Relaxed structures: LaCoSb2

Films of LaCoSb2 with (100) faces were cut to different thicknesses. Each has the bulk's composition, and bare surfaces. The in-plane lattice was held at the bulk's, and all atoms relaxed.

LaCoSb2 (P4/nmm), spin-polarized, relaxed in r2SCAN:
{"group": "P4/nmm", "origin": 2, "cell": {"a": 4.43, "c": 10.079}, "sites": [["Co", "2a", 0.25, 0.75, 0], ["La", "2c", 0.25, 0.25, 0.7616], ["Sb", "2b", 0.25, 0.75, 0.5], ["Sb", "2c", 0.25, 0.25, 0.1254]]}

The (100) surface of LaCoSb2 (P4/nmm), 4.3 Å film, spin-polarized, relaxed in r2SCAN:
8
Lattice="4.43 0 0 0 10.0791 0 0 0 15.1725" pbc="T T F"
Sb 2.215 9.332 5.889
Sb 0 4.859 6.628
Co 0 0.04 6.856
La 2.215 2.239 7.329
La 0 7.84 7.844
Co 2.215 10.039 8.317
Sb 2.215 5.22 8.544
Sb 0 0.747 9.283

The (100) surface of LaCoSb2 (P4/nmm), 4.3 Å film, spin-polarized, relaxed in PBEsol:
8
Lattice="4.345 0 0 0 9.9381 0 0 0 15.1725" pbc="T T F"
Sb 2.173 9.006 5.983
Sb 0 4.898 6.617
Co 0 9.923 6.86
La 2.173 2.198 7.069
La 0 7.74 8.104
Co 2.173 0.015 8.312
Sb 2.173 5.04 8.556
Sb 0 0.932 9.189

The (100) surface of LaCoSb2 (P4/nmm), 6.5 Å film, spin-polarized, relaxed in r2SCAN:
12
Lattice="4.43 0 0 0 10.0791 0 0 0 17.345" pbc="T T F"
Sb 2.215 9.085 6.288
La 2.215 2.429 6.434
Sb 0 4.836 6.441
Co 0 9.852 7.293
Co 2.215 0.129 8.672
Sb 0 1.871 8.672
Sb 2.215 4.853 8.672
La 0 7.375 8.672
Co 0 9.852 10.052
La 2.215 2.429 10.911
Sb 0 4.836 10.904
Sb 2.215 9.085 11.057

The (100) surface of LaCoSb2 (P4/nmm), 6.5 Å film, spin-polarized, relaxed in PBEsol:
12
Lattice="4.345 0 0 0 9.9381 0 0 0 17.345" pbc="T T F"
La 2.173 2.3 6.411
Sb 0 4.729 6.483
Sb 2.173 8.858 6.573
Co 0 9.804 7.344
Co 2.173 0.325 8.672
Sb 0 1.903 8.672
Sb 2.173 4.768 8.672
La 0 7.318 8.672
Co 0 9.804 10.001
Sb 2.173 8.858 10.772
La 2.173 2.3 10.934
Sb 0 4.729 10.862

The (100) surface of LaCoSb2 (P4/nmm), 8.7 Å film, spin-polarized, relaxed in r2SCAN:
16
Lattice="4.43 0 0 0 10.0791 0 0 0 19.5175" pbc="T T F"
Sb 2.215 9.072 6.19
La 2.215 2.203 6.566
Sb 0 4.951 6.552
Co 0 0.043 6.742
La 0 7.709 8.396
Sb 2.215 4.915 8.47
Co 2.215 0.074 8.584
Sb 0 1.344 8.844
Sb 2.215 8.735 10.673
Co 0 10.006 10.933
Sb 0 5.164 11.048
La 2.215 2.37 11.121
Co 2.215 10.036 12.775
Sb 2.215 5.128 12.966
La 0 7.877 12.952
Sb 0 1.007 13.328

The (100) surface of LaCoSb2 (P4/nmm), 8.7 Å film, spin-polarized, relaxed in PBEsol:
16
Lattice="4.345 0 0 0 9.9381 0 0 0 19.5175" pbc="T T F"
Sb 2.173 8.867 6.302
La 2.173 2.134 6.605
Sb 0 4.822 6.579
Co 0 9.915 6.915
La 0 7.561 8.399
Sb 2.173 4.805 8.517
Co 2.173 0.074 8.587
Sb 0 1.404 8.891
Sb 2.173 8.534 10.627
Co 0 9.864 10.93
Sb 0 5.133 11
La 2.173 2.377 11.119
Co 2.173 0.023 12.603
Sb 2.173 5.116 12.939
La 0 7.804 12.913
Sb 0 1.071 13.215

The (100) surface of LaCoSb2 (P4/nmm), 10.9 Å film, spin-polarized, relaxed in r2SCAN:
20
Lattice="4.43 0 0 0 10.0791 0 0 0 21.6899" pbc="T T F"
Sb 2.215 9.044 6.2
Sb 0 4.898 6.43
La 2.215 2.306 6.493
Co 0 10.061 6.701
Sb 2.215 4.986 8.485
La 0 7.61 8.51
Co 2.215 0.02 8.584
Sb 0 1.343 8.74
La 2.215 2.522 10.845
Sb 0 5.096 10.845
Sb 2.215 8.774 10.845
Co 0 10.02 10.845
Sb 0 1.343 12.95
Co 2.215 0.02 13.106
Sb 2.215 4.986 13.205
La 0 7.61 13.18
Co 0 10.061 14.989
La 2.215 2.306 15.197
Sb 0 4.898 15.26
Sb 2.215 9.044 15.49

The (100) surface of LaCoSb2 (P4/nmm), 10.9 Å film, spin-polarized, relaxed in PBEsol:
20
Lattice="4.345 0 0 0 9.9381 0 0 0 21.6899" pbc="T T F"
Sb 0 4.78 6.444
Sb 2.173 8.874 6.359
La 2.173 2.209 6.56
Co 0 9.889 6.921
Sb 2.173 4.927 8.495
La 0 7.53 8.48
Co 2.173 0.032 8.682
Sb 0 1.395 8.846
La 2.173 2.586 10.845
Sb 0 5.1 10.845
Sb 2.173 8.617 10.845
Co 0 9.878 10.845
Sb 0 1.395 12.844
Co 2.173 0.032 13.008
Sb 2.173 4.927 13.195
La 0 7.53 13.21
Co 0 9.889 14.769
La 2.173 2.209 15.129
Sb 0 4.78 15.246
Sb 2.173 8.874 15.33
